Relaxed structures: PdSi3P4

One point defect at a time was put into PdSi3P4: P-on-Si antisite (site 1 of 2); P vacancy. The perfect cell has 32 atoms. Its lattice was held, and the atoms relaxed.

A neutral P-on-Si antisite (site 1 of 2) in PdSi3P4 (I-42m), 32-atom cell, relaxed in r2SCAN (VASP):
{"group": "I-4m2", "cell": {"a": 7.434, "c": 21.077}, "sites": [["P", "2c", 0, 0.5, 0.25], ["P", "8i", 0, 0.2435, 0.5633], ["P", "8i", 0, 0.2465, 0.0618], ["P", "8i", 0, 0.2549, 0.8123], ["P", "8i", 0, 0.2553, 0.3111], ["Pd", "4e", 0, 0, 0.251], ["Pd", "4f", 0, 0.5, 0.5017], ["Si", "2a", 0, 0, 0], ["Si", "2b", 0, 0, 0.5], ["Si", "2d", 0, 0.5, 0.75], ["Si", "16j", 0.2481, 0.2487, 0.125]]}

A neutral P-on-Si antisite (site 1 of 2) in PdSi3P4 (I-42m), 32-atom cell, relaxed in PBEsol (VASP):
{"group": "I-4m2", "cell": {"a": 7.432, "c": 21.027}, "sites": [["P", "2b", 0, 0, 0.5], ["P", "8i", 0, 0.2457, 0.5607], ["P", "8i", 0, 0.2463, 0.0619], ["P", "8i", 0, 0.2521, 0.3114], ["P", "8i", 0, 0.2555, 0.813], ["Pd", "4e", 0, 0, 0.2482], ["Pd", "4f", 0, 0.5, 0.5007], ["Si", "2a", 0, 0, 0], ["Si", "2c", 0, 0.5, 0.25], ["Si", "2d", 0, 0.5, 0.75], ["Si", "16j", 0.2479, 0.2512, 0.375]]}

A neutral P vacancy in PdSi3P4 (I-42m), 32-atom cell, spin-polarized, relaxed in r2SCAN (VASP):
31
Lattice="5.2564 -5.2564 0 -5.2564 -5.2564 0 0 -5.2564 -10.5383" pbc="T T T"
Pd 0.014 -5.271 -10.486
Si -2.565 -7.947 -10.425
P -1.295 -11.886 -9.195
P 1.373 -9.218 -9.195
P -3.848 -9.287 -9.109
P -1.226 -6.665 -9.109
Si 0.041 -13.207 -7.873
Si 2.694 -10.553 -7.873
Si -2.6 -10.65 -7.707
Si 0.137 -7.913 -7.707
P -1.289 -9.224 -6.571
P 1.309 -11.821 -6.548
P 4.018 -9.275 -6.496
Pd 1.697 -6.953 -6.183
Si -0.012 -10.501 -5.274
Si 0.159 -5.415 -5.287
Pd -2.621 -7.892 -5.209
P 1.325 -9.116 -4.072
P 3.859 -6.581 -4.072
P -1.263 -6.538 -3.938
P 1.281 -3.993 -3.938
Si -2.634 -5.223 -2.67
Si -0.033 -2.622 -2.67
Si 0.009 -7.89 -2.626
Si 2.634 -5.265 -2.626
P -1.307 -9.206 -1.299
P 1.408 -6.664 -1.258
P -3.934 -6.579 -1.332
P -1.312 -3.945 -1.289
Pd 0.045 -5.301 -0.004
Si 2.641 -2.641 0

A neutral P vacancy in PdSi3P4 (I-42m), 32-atom cell, spin-polarized, relaxed in PBEsol (VASP):
31
Lattice="5.2552 -5.2552 0 -5.2552 -5.2552 0 0 -5.2552 -10.5137" pbc="T T T"
Pd 0.004 -5.259 -10.454
Si -2.553 -7.957 -10.366
P -1.281 -11.887 -9.19
P 1.377 -9.23 -9.19
P -3.841 -9.327 -9.067
P -1.183 -6.669 -9.067
Si 0.041 -13.221 -7.852
Si 2.711 -10.552 -7.852
Si -2.602 -10.722 -7.654
Si 0.211 -7.909 -7.654
P -1.294 -9.217 -6.58
P 1.32 -11.83 -6.528
P 4.008 -9.263 -6.444
Pd 1.769 -7.024 -6.044
Si -0.021 -10.49 -5.282
Si 0.182 -5.437 -5.268
Pd -2.606 -7.904 -5.204
P 1.319 -9.043 -4.131
P 3.787 -6.574 -4.131
P -1.291 -6.518 -3.937
P 1.263 -3.964 -3.937
Si -2.659 -5.181 -2.687
Si -0.074 -2.596 -2.687
Si -0.008 -7.865 -2.63
Si 2.609 -5.247 -2.63
P -1.3 -9.211 -1.303
P -3.961 -6.55 -1.343
P -1.309 -3.947 -1.281
P 1.412 -6.667 -1.238
Si -2.622 -7.888 -0.02
Pd 0.043 -5.298 -0.009
